Relaxed structures: RhSn2

Shear strain was applied to RhSn2 between [001] and [100]. The strain is the decrease of the right angle between them, in hundredths of a radian. Only the atoms relaxed in the strained cells.

RhSn2 (Pnma), +1.8% shear strain between [001] and [100], relaxed in r2SCAN (VASP):
{"group": "P2_1/m", "cell": {"a": 8.167, "b": 3.269, "c": 9.077, "beta": 91.03}, "sites": [["Rh", "2e", 0.177, 0.75, 0.1846], ["Rh", "2e", 0.3221, 0.25, 0.6852], ["Sn", "2e", 0.0281, 0.75, 0.6537], ["Sn", "2e", 0.1552, 0.25, 0.9454], ["Sn", "2e", 0.3438, 0.75, 0.447], ["Sn", "2e", 0.4704, 0.25, 0.1536]]}

RhSn2 (Pnma), +1.8% shear strain between [001] and [100], relaxed in PBEsol (GPAW):
{"group": "P2_1/m", "cell": {"a": 8.079, "b": 3.241, "c": 9.055, "beta": 91.03}, "sites": [["Rh", "2e", 0.1772, 0.75, 0.1828], ["Rh", "2e", 0.3217, 0.25, 0.6833], ["Sn", "2e", 0.0268, 0.75, 0.6524], ["Sn", "2e", 0.1558, 0.25, 0.943], ["Sn", "2e", 0.3435, 0.75, 0.4445], ["Sn", "2e", 0.4717, 0.25, 0.1525]]}

RhSn2 (Pnma), +3.6% shear strain between [001] and [100], relaxed in r2SCAN (VASP):
{"group": "P2_1/m", "cell": {"a": 8.168, "b": 3.269, "c": 9.078, "beta": 92.06}, "sites": [["Rh", "2e", 0.177, 0.75, 0.1842], ["Rh", "2e", 0.3209, 0.25, 0.6854], ["Sn", "2e", 0.0269, 0.75, 0.6538], ["Sn", "2e", 0.1548, 0.25, 0.9447], ["Sn", "2e", 0.3433, 0.75, 0.4479], ["Sn", "2e", 0.4701, 0.25, 0.1536]]}

RhSn2 (Pnma), +3.6% shear strain between [001] and [100], relaxed in PBEsol (GPAW):
{"group": "P2_1/m", "cell": {"a": 8.08, "b": 3.241, "c": 9.056, "beta": 92.06}, "sites": [["Rh", "2e", 0.1772, 0.75, 0.1826], ["Rh", "2e", 0.3206, 0.25, 0.6835], ["Sn", "2e", 0.0256, 0.75, 0.6524], ["Sn", "2e", 0.1555, 0.25, 0.9424], ["Sn", "2e", 0.3431, 0.75, 0.4455], ["Sn", "2e", 0.4713, 0.25, 0.1526]]}

RhSn2 (Pnma), +5.4% shear strain between [001] and [100], relaxed in r2SCAN (VASP):
{"group": "P2_1/m", "cell": {"a": 8.169, "b": 3.269, "c": 9.08, "beta": 93.09}, "sites": [["Rh", "2e", 0.1774, 0.75, 0.1841], ["Rh", "2e", 0.3192, 0.25, 0.686], ["Sn", "2e", 0.0256, 0.75, 0.654], ["Sn", "2e", 0.1543, 0.25, 0.9443], ["Sn", "2e", 0.3425, 0.75, 0.4493], ["Sn", "2e", 0.4697, 0.25, 0.1538]]}

RhSn2 (Pnma), +5.4% shear strain between [001] and [100], relaxed in PBEsol (GPAW):
{"group": "P2_1/m", "cell": {"a": 8.082, "b": 3.241, "c": 9.057, "beta": 93.09}, "sites": [["Rh", "2e", 0.1776, 0.75, 0.1824], ["Rh", "2e", 0.3188, 0.25, 0.6839], ["Sn", "2e", 0.0241, 0.75, 0.6525], ["Sn", "2e", 0.1551, 0.25, 0.942], ["Sn", "2e", 0.3426, 0.75, 0.4467], ["Sn", "2e", 0.471, 0.25, 0.1529]]}
